Relaxed structures: W3MoSe4Te4

In W3MoSe4Te4, one Te atom in 8 (next to 1 Mo and 2 W) was replaced by As or Bi. All runs used one cell of 24 atoms, in which the atoms and the lattice relaxed.

As substituting for Te (next to 1 Mo and 2 W) in W3MoSe4Te4 (Pmm2), 1 in 8, relaxed in PBE+D3(BJ) (GPAW):
24
Lattice="-5.8484 0.021 3.384 -5.8484 0.021 -3.384 0.049 -13.0966 0" pbc="T T T"
W -6.757 -12.992 -1.656
Se -4.854 -11.338 -1.701
Te -6.762 -8.409 -1.673
W -4.741 -6.599 -1.696
Te -6.73 -4.743 -1.695
Se -4.902 -1.574 -1.694
Mo -9.769 -12.97 0
Mo -3.974 -12.996 0
As -7.786 -11.373 0
Te -1.951 -11.234 0
Se -9.686 -8.256 0
Se -3.845 -8.267 0
W -7.802 -6.563 0
W -1.943 -6.601 0
Se -9.697 -4.887 0
Se -3.84 -4.916 0
Te -7.87 -1.755 0
Te -2.021 -1.721 0
W -6.757 -12.992 1.656
Se -4.854 -11.338 1.701
Te -6.762 -8.409 1.673
W -4.741 -6.599 1.696
Te -6.73 -4.743 1.695
Se -4.902 -1.574 1.694

Bi substituting for Te (next to 1 Mo and 2 W) in W3MoSe4Te4 (Pmm2), 1 in 8, relaxed in PBE+D3(BJ) (GPAW):
24
Lattice="-5.8571 -0.0081 3.3738 -5.8571 -0.0081 -3.3738 -0.0187 -13.4492 0" pbc="T T T"
Se -4.96 -11.808 -1.683
Te -6.746 -8.556 -1.692
W -4.748 -6.714 -1.681
Te -6.756 -4.885 -1.688
Se -4.942 -1.721 -1.685
W -6.828 -0.052 -1.631
Te -2.057 -11.678 0
Bi -7.958 -11.419 0
Se -9.711 -8.397 0
Se -3.849 -8.405 0
W -7.808 -6.724 0
W -1.958 -6.713 0
Se -9.71 -5.043 0
Se -3.853 -5.026 0
Te -7.912 -1.893 0
Te -2.028 -1.834 0
Mo -9.893 -0.056 0
Mo -4.061 -0.029 0
W -6.828 -0.052 1.631
Se -4.96 -11.808 1.683
Te -6.746 -8.556 1.692
W -4.748 -6.714 1.681
Te -6.756 -4.885 1.688
Se -4.942 -1.721 1.685
